Relaxed structures: Ti3TaNb4Ru8

Hydrostatic pressure was applied to Ti3TaNb4Ru8. The atoms and the lattice relaxed at each pressure.

Ti3TaNb4Ru8 (P4mm), at 4 GPa, relaxed in r2SCAN (VASP):
{"group": "P4mm", "cell": {"a": 3.044, "c": 25.97}, "sites": [["Nb", "1a", 0, 0, 0.2503], ["Nb", "1a", 0, 0, 0.4966], ["Nb", "1a", 0, 0, 0.6261], ["Nb", "1a", 0, 0, 0.8734], ["Ru", "1b", 0.5, 0.5, 0.0667], ["Ru", "1b", 0.5, 0.5, 0.1834], ["Ru", "1b", 0.5, 0.5, 0.3159], ["Ru", "1b", 0.5, 0.5, 0.4319], ["Ru", "1b", 0.5, 0.5, 0.5614], ["Ru", "1b", 0.5, 0.5, 0.6902], ["Ru", "1b", 0.5, 0.5, 0.8064], ["Ru", "1b", 0.5, 0.5, 0.944], ["Ta", "1a", 0, 0, 0.0036], ["Ti", "1a", 0, 0, 0.1272], ["Ti", "1a", 0, 0, 0.3734], ["Ti", "1a", 0, 0, 0.7496]]}

Ti3TaNb4Ru8 (P4mm), at 4 GPa, relaxed in PBE (VASP):
{"group": "P4mm", "cell": {"a": 3.051, "c": 26.097}, "sites": [["Nb", "1a", 0, 0, 0.2502], ["Nb", "1a", 0, 0, 0.4965], ["Nb", "1a", 0, 0, 0.6263], ["Nb", "1a", 0, 0, 0.8732], ["Ru", "1b", 0.5, 0.5, 0.0669], ["Ru", "1b", 0.5, 0.5, 0.1836], ["Ru", "1b", 0.5, 0.5, 0.3158], ["Ru", "1b", 0.5, 0.5, 0.4317], ["Ru", "1b", 0.5, 0.5, 0.5613], ["Ru", "1b", 0.5, 0.5, 0.6908], ["Ru", "1b", 0.5, 0.5, 0.8069], ["Ru", "1b", 0.5, 0.5, 0.943], ["Ta", "1a", 0, 0, 0.0036], ["Ti", "1a", 0, 0, 0.1271], ["Ti", "1a", 0, 0, 0.3733], ["Ti", "1a", 0, 0, 0.7497]]}

Ti3TaNb4Ru8 (P4mm), at 8 GPa, relaxed in r2SCAN (VASP):
{"group": "P4mm", "cell": {"a": 3.029, "c": 25.834}, "sites": [["Nb", "1a", 0, 0, 0.2503], ["Nb", "1a", 0, 0, 0.4966], ["Nb", "1a", 0, 0, 0.6262], ["Nb", "1a", 0, 0, 0.8733], ["Ru", "1b", 0.5, 0.5, 0.0668], ["Ru", "1b", 0.5, 0.5, 0.1834], ["Ru", "1b", 0.5, 0.5, 0.3159], ["Ru", "1b", 0.5, 0.5, 0.4318], ["Ru", "1b", 0.5, 0.5, 0.5612], ["Ru", "1b", 0.5, 0.5, 0.6905], ["Ru", "1b", 0.5, 0.5, 0.8066], ["Ru", "1b", 0.5, 0.5, 0.9435], ["Ta", "1a", 0, 0, 0.0036], ["Ti", "1a", 0, 0, 0.1272], ["Ti", "1a", 0, 0, 0.3734], ["Ti", "1a", 0, 0, 0.7496]]}

Ti3TaNb4Ru8 (P4mm), at 8 GPa, relaxed in PBE (VASP):
{"group": "P4mm", "cell": {"a": 3.035, "c": 25.959}, "sites": [["Nb", "1a", 0, 0, 0.2502], ["Nb", "1a", 0, 0, 0.4965], ["Nb", "1a", 0, 0, 0.6264], ["Nb", "1a", 0, 0, 0.8732], ["Ru", "1b", 0.5, 0.5, 0.0672], ["Ru", "1b", 0.5, 0.5, 0.1836], ["Ru", "1b", 0.5, 0.5, 0.3158], ["Ru", "1b", 0.5, 0.5, 0.4315], ["Ru", "1b", 0.5, 0.5, 0.5612], ["Ru", "1b", 0.5, 0.5, 0.691], ["Ru", "1b", 0.5, 0.5, 0.807], ["Ru", "1b", 0.5, 0.5, 0.9425], ["Ta", "1a", 0, 0, 0.0036], ["Ti", "1a", 0, 0, 0.1271], ["Ti", "1a", 0, 0, 0.3733], ["Ti", "1a", 0, 0, 0.7497]]}

Ti3TaNb4Ru8 (P4mm), at 16 GPa, relaxed in r2SCAN (VASP) (doubtful):
{"group": "P4mm", "cell": {"a": 3.002, "c": 25.585}, "sites": [["Nb", "1a", 0, 0, 0.2502], ["Nb", "1a", 0, 0, 0.4965], ["Nb", "1a", 0, 0, 0.6263], ["Nb", "1a", 0, 0, 0.8733], ["Ru", "1b", 0.5, 0.5, 0.0672], ["Ru", "1b", 0.5, 0.5, 0.1836], ["Ru", "1b", 0.5, 0.5, 0.3159], ["Ru", "1b", 0.5, 0.5, 0.4316], ["Ru", "1b", 0.5, 0.5, 0.5611], ["Ru", "1b", 0.5, 0.5, 0.6909], ["Ru", "1b", 0.5, 0.5, 0.8069], ["Ru", "1b", 0.5, 0.5, 0.9427], ["Ta", "1a", 0, 0, 0.0036], ["Ti", "1a", 0, 0, 0.1272], ["Ti", "1a", 0, 0, 0.3733], ["Ti", "1a", 0, 0, 0.7497]]}

Ti3TaNb4Ru8 (P4mm), at 16 GPa, relaxed in PBE (VASP):
{"group": "P4mm", "cell": {"a": 3.006, "c": 25.713}, "sites": [["Nb", "1a", 0, 0, 0.2502], ["Nb", "1a", 0, 0, 0.4964], ["Nb", "1a", 0, 0, 0.6264], ["Nb", "1a", 0, 0, 0.8732], ["Ru", "1b", 0.5, 0.5, 0.0676], ["Ru", "1b", 0.5, 0.5, 0.1838], ["Ru", "1b", 0.5, 0.5, 0.3158], ["Ru", "1b", 0.5, 0.5, 0.4313], ["Ru", "1b", 0.5, 0.5, 0.5612], ["Ru", "1b", 0.5, 0.5, 0.6913], ["Ru", "1b", 0.5, 0.5, 0.8071], ["Ru", "1b", 0.5, 0.5, 0.9418], ["Ta", "1a", 0, 0, 0.0036], ["Ti", "1a", 0, 0, 0.1271], ["Ti", "1a", 0, 0, 0.3733], ["Ti", "1a", 0, 0, 0.7498]]}
